Monoclinic Ta4Te5Se from first principles

Ta4Te5Se was built from Ta2Se3 (P21/m) by replacing 83.3% of the Se by Te in an ordered pattern.

How was it computed?
VASP relaxed the cell in PBEsol, with PBE PAW potentials (Se, Te, Ta_pv), a 450 eV cutoff, Gaussian smearing of 0.1 eV.

Computing times, on virtual CPUs of a shared Intel Xeon server
Method | k-points | One run
PBEsol (VASP) | 5×10×4 | 2.9 min on 2 CPUs
HSE06 (VASP) | 3×5×2 | 6.3 min on 16 CPUs
One run is the wall time to compute the 10-atom cell from scratch, at fixed geometry with those k-points, plus any analysis of its bands, orbitals and charges, which differs between methods.

The density of states is a broadened average over interpolated bands, and can be 20% or more from the value at the Fermi level itself.

Where are the atoms?
The crystal is monoclinic (Pm). Its primitive cell in JSON:
{"lattice_angstrom": [[6.8772, 0.0, 0.0074], [0.0, 3.5368, 0.0], [-2.3857, 0.0, 9.3806]], "species": ["Te", "Te", "Te", "Te", "Te", "Se", "Ta", "Ta", "Ta", "Ta"], "fractional": [[0.5196, 0.75, 0.2869], [0.4789, 0.25, 0.7162], [0.7148, 0.75, 0.0124], [0.9865, 0.75, 0.6566], [0.0195, 0.25, 0.3394], [0.2684, 0.25, 0.9912], [0.1127, 0.75, 0.1258], [0.8996, 0.25, 0.8694], [0.324, 0.75, 0.501], [0.676, 0.25, 0.5012]]}

What is known of its stability?
Its PBEsol energy of mixing from Ta2Se3 and Ta2Te3 in the P21/m structure is −16 meV/atom.

What does the calculation predict?
Method | Formation energy (eV/atom) | Volume per atom (Å³) | Density of states within 0.4 eV of E_F (states/eV per atom)
PBEsol | −0.391 | 22.82 | 0.43

It has no band gap in PBEsol, and the states at the Fermi level are mainly Ta d. The machine-learned potential PET-OMat-S has no result, as it relaxes the crystal to another structure.